Relaxed structures: SnGeS4

Sheets with different numbers of (100) layers were taken from layered SnGeS4, stacked as in the bulk. Indices refer to the conventional cell of the ordered crystal (P2/m). On the hexagonal axes of the simpler crystal in which Ge and Sn aren't told apart, (100) is of the type {0001}. Each sheet stands free in vacuum, and its atoms and in-plane lattice relaxed.

A sheet of SnGeS4 (P2/m), 3 layers, relaxed in PBE+D3(BJ) (VASP):
18
Lattice="3.538 0 0 0 6.1466 0 0 0 27.4511" pbc="T T F"
S 1.769 1.131 6.466
S 0 4.024 6.506
Sn 0 0.008 7.93
Ge 1.769 3.079 7.923
S 0 2.141 9.34
S 1.769 5.028 9.389
S 1.769 1.105 12.263
S 0 3.998 12.313
Ge 1.769 3.055 13.726
Sn 0 6.129 13.726
S 0 2.112 15.138
S 1.769 5.006 15.188
S 1.769 1.082 18.062
S 0 3.97 18.111
Ge 1.769 3.032 19.528
Sn 0 6.103 19.521
S 0 2.087 20.945
S 1.769 4.98 20.985
